Relaxed structures: HfCoSi

One point defect at a time was put into HfCoSi: Co-on-Si antisite; Hf-on-Co antisite; Si-on-Hf antisite. The perfect cell has 24 atoms. Its lattice was held, and the atoms relaxed.

A neutral Co-on-Si antisite in HfCoSi (Pnma), 24-atom cell, relaxed in r2SCAN:
24
Lattice="-6.3642 3.8106 0 6.3642 3.8106 0 0 -3.8106 -7.0328" pbc="T T T"
Co -2.267 0.953 -6.608
Co 4.146 0.953 -6.573
Si -4.616 0.953 -6.289
Si 1.853 0.953 -6.26
Hf -0.077 -0.837 -5.604
Hf -0.077 2.742 -5.604
Hf -3.198 2.787 -4.873
Hf 3.166 2.929 -4.873
Si 4.998 0.953 -4.286
Co -1.478 0.953 -4.244
Co 1.003 0.953 -3.994
Co 0.914 4.763 -4.022
Co -0.931 -0.987 -2.994
Co -0.931 2.892 -2.994
Si -4.968 2.836 -2.779
Si 1.396 2.88 -2.779
Hf -3.065 0.953 -2.262
Hf 3.227 0.953 -2.193
Hf 0.052 0.953 -1.396
Hf 0.067 4.763 -1.34
Si -1.828 2.857 -0.739
Si 4.537 2.859 -0.739
Co -4.143 2.858 -0.476
Co 2.221 2.858 -0.476

A neutral Co-on-Si antisite in HfCoSi (Pnma), 24-atom cell, relaxed in PBEsol:
24
Lattice="-6.3318 3.7936 0 6.3318 3.7936 0 0 -3.7936 -7.0138" pbc="T T T"
Co -2.252 0.948 -6.579
Co 4.131 0.948 -6.553
Si -4.592 0.948 -6.259
Si 1.845 0.948 -6.237
Hf -0.081 -0.835 -5.601
Hf -0.081 2.732 -5.601
Hf -3.186 2.78 -4.85
Hf 3.146 2.91 -4.85
Si 4.973 0.948 -4.283
Co -1.462 0.948 -4.245
Co 0.991 0.948 -3.983
Co 0.918 4.742 -4.006
Co -0.934 -0.978 -2.993
Co -0.934 2.875 -2.993
Si -4.942 2.825 -2.763
Si 1.39 2.866 -2.763
Hf -3.044 0.948 -2.266
Hf 3.216 0.948 -2.197
Hf 0.058 0.948 -1.377
Hf 0.071 4.742 -1.327
Si -1.817 2.845 -0.744
Si 4.515 2.846 -0.744
Co -4.13 2.846 -0.475
Co 2.202 2.844 -0.475

A neutral Hf-on-Co antisite in HfCoSi (Pnma), 24-atom cell, relaxed in r2SCAN:
24
Lattice="-6.3642 3.8106 0 6.3642 3.8106 0 0 -3.8106 -7.0328" pbc="T T T"
Co 4.132 0.953 -6.589
Hf -2.219 0.953 -6.535
Si 1.784 0.953 -6.342
Si -4.73 0.953 -6.164
Hf -0.075 -0.928 -5.674
Hf -0.075 2.833 -5.674
Hf 3.059 2.777 -4.78
Hf -3.305 2.938 -4.78
Si 4.993 0.953 -4.303
Si -1.316 0.953 -4.128
Co 1.024 0.953 -3.938
Co 0.879 4.763 -3.909
Co -0.887 -0.967 -3.073
Co -0.887 2.872 -3.073
Si -4.973 2.841 -2.718
Si 1.391 2.875 -2.718
Hf 3.26 0.953 -2.283
Hf -3.193 0.953 -2.194
Hf 0.135 0.953 -1.368
Hf 0.017 4.763 -1.372
Si -1.768 2.767 -0.937
Si 4.596 2.949 -0.937
Co 2.261 2.842 -0.452
Co -4.103 2.873 -0.452

A neutral Hf-on-Co antisite in HfCoSi (Pnma), 24-atom cell, relaxed in PBEsol:
24
Lattice="-6.3318 3.7936 0 6.3318 3.7936 0 0 -3.7936 -7.0138" pbc="T T T"
Co 4.116 0.948 -6.566
Hf -2.206 0.948 -6.516
Si 1.78 0.948 -6.312
Si -4.709 0.948 -6.145
Hf -0.077 -0.92 -5.667
Hf -0.077 2.817 -5.667
Hf 3.044 2.78 -4.761
Hf -3.288 2.91 -4.761
Si 4.967 0.948 -4.308
Si -1.306 0.948 -4.111
Co 1.021 0.948 -3.936
Co 0.882 4.742 -3.9
Co -0.891 -0.97 -3.068
Co -0.891 2.867 -3.068
Si -4.952 2.831 -2.704
Si 1.38 2.859 -2.704
Hf 3.25 0.948 -2.284
Hf -3.176 0.948 -2.192
Hf 0.138 0.948 -1.355
Hf 0.022 4.742 -1.355
Si -1.757 2.752 -0.937
Si 4.574 2.939 -0.937
Co 2.244 2.827 -0.454
Co -4.088 2.864 -0.454

A neutral Si-on-Hf antisite in HfCoSi (Pnma), 24-atom cell, relaxed in r2SCAN:
24
Lattice="-6.3642 3.8106 0 6.3642 3.8106 0 0 -3.8106 -7.0328" pbc="T T T"
Co 4.064 0.953 -6.719
Co -2.252 0.953 -6.542
Si -4.578 0.953 -6.307
Si 1.778 0.953 -6.218
Hf -0.06 -0.942 -5.714
Hf -0.06 2.848 -5.714
Hf -3.214 2.849 -4.862
Hf 3.15 2.867 -4.862
Si 4.989 0.953 -4.299
Si -1.362 0.953 -4.122
Co 0.927 0.953 -4.002
Co 1.045 4.763 -3.947
Co -0.828 -1 -3.089
Co -0.828 2.905 -3.089
Si 1.423 2.848 -2.745
Si -4.941 2.867 -2.745
Hf 3.264 0.953 -2.198
Si 2.82 4.763 -1.811
Hf 0.033 0.953 -1.381
Hf 0.042 4.763 -1.334
Si -1.807 2.861 -0.824
Si 4.557 2.855 -0.824
Co -4.081 2.823 -0.522
Co 2.283 2.893 -0.522

A neutral Si-on-Hf antisite in HfCoSi (Pnma), 24-atom cell, relaxed in PBEsol:
24
Lattice="-6.3318 3.7936 0 6.3318 3.7936 0 0 -3.7936 -7.0138" pbc="T T T"
Co 4.062 0.948 -6.676
Co -2.23 0.948 -6.513
Si -4.554 0.948 -6.302
Si 1.787 0.948 -6.183
Hf -0.066 -0.925 -5.7
Hf -0.066 2.822 -5.7
Hf -3.208 2.818 -4.83
Hf 3.124 2.873 -4.83
Si 4.95 0.948 -4.318
Si -1.372 0.948 -4.086
Co 0.922 0.948 -3.982
Co 1.008 4.742 -3.965
Co -0.849 -1.008 -3.072
Co -0.849 2.905 -3.072
Si 1.403 2.84 -2.737
Si -4.929 2.851 -2.737
Hf 3.247 0.948 -2.196
Si 2.91 4.742 -1.897
Hf 0.027 0.948 -1.371
Hf 0.072 4.742 -1.316
Si 4.539 2.833 -0.818
Si -1.793 2.857 -0.818
Co -4.068 2.8 -0.523
Co 2.264 2.89 -0.523
